Relaxed structures: Hf3Si2

The amount of Er in Hf3Si2 was varied, by putting it in place of one Hf atom (4-fold site) in cells of 60, 40 and 20 atoms. In each cell the atoms and the lattice relaxed.

Hf3Si2 (P4/mbm), relaxed in PBEsol (our DFT code):
{"group": "P4/mbm", "cell": {"a": 6.979, "c": 3.606}, "sites": [["Hf", "2a", 0, 0, 0], ["Hf", "4h", 0.1738, 0.6738, 0.5], ["Si", "4g", 0.1239, 0.3761, 0]]}

Hf3Si2 (P4/mbm), relaxed in AM05+U (VASP):
{"group": "P4/mbm", "cell": {"a": 6.975, "c": 3.594}, "sites": [["Hf", "2a", 0, 0, 0], ["Hf", "4h", 0.1738, 0.6738, 0.5], ["Si", "4g", 0.1237, 0.3763, 0]]}

Hf3Si2 (P4/mbm), relaxed in HSE12s (our DFT code):
{"group": "P4/mbm", "cell": {"a": 7.006, "c": 3.686}, "sites": [["Hf", "2a", 0, 0, 0], ["Hf", "4h", 0.1728, 0.6728, 0.5], ["Si", "4g", 0.124, 0.376, 0]]}

Er substituting for Hf (4-fold site) in Hf3Si2 (P4/mbm), 8.33% Er, spin-polarized, relaxed in PBEsol (our DFT code):
{"group": "I4/m", "cell": {"a": 9.947, "c": 7.197}, "sites": [["Er", "2a", 0, 0, 0], ["Hf", "2b", 0, 0, 0.5], ["Hf", "4c", 0, 0.5, 0], ["Hf", "16i", 0.0763, 0.7478, 0.2496], ["Si", "8h", 0.1253, 0.2477, 0.5], ["Si", "8h", 0.129, 0.2538, 0]]}

Er substituting for Hf (4-fold site) in Hf3Si2 (P4/mbm), 8.33% Er, spin-polarized, relaxed in HSE12s (our DFT code) (doubtful):
{"group": "I4/m", "cell": {"a": 9.989, "c": 7.376}, "sites": [["Er", "2a", 0, 0, 0], ["Hf", "2b", 0, 0, 0.5], ["Hf", "4c", 0, 0.5, 0], ["Hf", "16i", 0.0778, 0.7475, 0.2509], ["Si", "8h", 0.1247, 0.2482, 0.5], ["Si", "8h", 0.1286, 0.2539, 0]]}
